Relaxed structures: CsYHgSe3

Films of CsYHgSe3 with (110) faces were cut to different thicknesses. Each has the bulk's composition, and bare surfaces. The in-plane lattice was held at the bulk's, and all atoms relaxed.

CsYHgSe3 (Cmcm), relaxed in HSE06 (VASP):
{"group": "Cmcm", "cell": {"a": 4.275, "b": 16.272, "c": 11.098}, "sites": [["Cs", "4c", 0, 0.2564, 0.25], ["Hg", "4c", 0, 0.4546, 0.75], ["Se", "4c", 0, 0.0593, 0.75], ["Se", "8f", 0, 0.3824, 0.5415], ["Y", "4a", 0, 0, 0]]}

The (110) surface of CsYHgSe3 (Cmcm), 4.1 Å film, relaxed in HSE06 (VASP):
12
Lattice="11.0987 0 0 0 8.4129 0 0 0 16.7148" pbc="T T F"
Se 5.873 7.276 6.771
Se 10.775 7.276 6.771
Hg 8.324 7.544 6.762
Cs 2.775 5.679 7.195
Se 2.775 0.719 8.088
Y 0 1.106 8.357
Y 5.549 1.106 8.357
Se 8.324 1.494 8.627
Cs 8.324 4.946 9.52
Se 0.324 3.349 9.944
Se 5.226 3.349 9.944
Hg 2.775 3.081 9.953

The (110) surface of CsYHgSe3 (Cmcm), 8.1 Å film, relaxed in HSE06 (VASP):
24
Lattice="11.0987 0 0 0 8.4129 0 0 0 20.7881" pbc="T T F"
Hg 8.324 7.462 6.521
Se 5.87 7.294 6.647
Se 10.778 7.294 6.647
Cs 2.775 5.347 6.988
Se 8.324 1.823 8.078
Se 2.775 0.409 8.214
Y 5.623 0.871 8.56
Y 11.025 0.871 8.56
Cs 8.324 5.174 9.453
Se 0.479 3.51 9.694
Se 5.071 3.51 9.694
Hg 2.775 2.226 10.156
Hg 8.324 1.093 10.633
Se 6.028 8.221 11.094
Se 10.62 8.221 11.094
Cs 2.775 6.557 11.335
Y 0.074 2.448 12.228
Y 5.476 2.448 12.228
Se 8.324 2.91 12.574
Se 2.775 1.495 12.71
Cs 8.324 6.385 13.8
Se 0.321 4.437 14.141
Se 5.229 4.437 14.141
Hg 2.775 4.27 14.267

The (110) surface of CsYHgSe3 (Cmcm), 12.2 Å film, relaxed in HSE06 (VASP):
36
Lattice="11.0987 0 0 0 8.4129 0 0 0 24.8613" pbc="T T F"
Hg 8.324 7.538 6.405
Se 5.868 7.373 6.546
Se 10.78 7.373 6.546
Cs 2.775 5.429 6.814
Se 8.324 1.808 8.058
Se 2.775 0.34 8.247
Y 5.602 0.878 8.552
Y 11.046 0.878 8.552
Cs 8.324 5.191 9.247
Se 0.431 3.427 9.814
Se 5.118 3.427 9.814
Hg 2.775 2.314 10.054
Hg 8.324 0.948 10.564
Se 6.039 8.125 11.03
Se 10.609 8.125 11.03
Cs 2.775 6.286 11.198
Se 8.324 3.109 12.224
Y 0 2.212 12.431
Y 5.549 2.212 12.431
Se 2.775 1.316 12.637
Cs 8.324 6.552 13.663
Se 0.49 4.712 13.831
Se 5.06 4.712 13.831
Hg 2.775 3.477 14.297
Hg 8.324 2.111 14.807
Se 5.98 0.998 15.047
Se 10.668 0.998 15.047
Cs 2.775 7.646 15.614
Y 0.053 3.547 16.309
Y 5.496 3.547 16.309
Se 8.324 4.085 16.614
Se 2.775 2.617 16.803
Cs 8.324 7.408 18.048
Se 0.319 5.465 18.316
Se 5.23 5.465 18.316
Hg 2.775 5.3 18.457
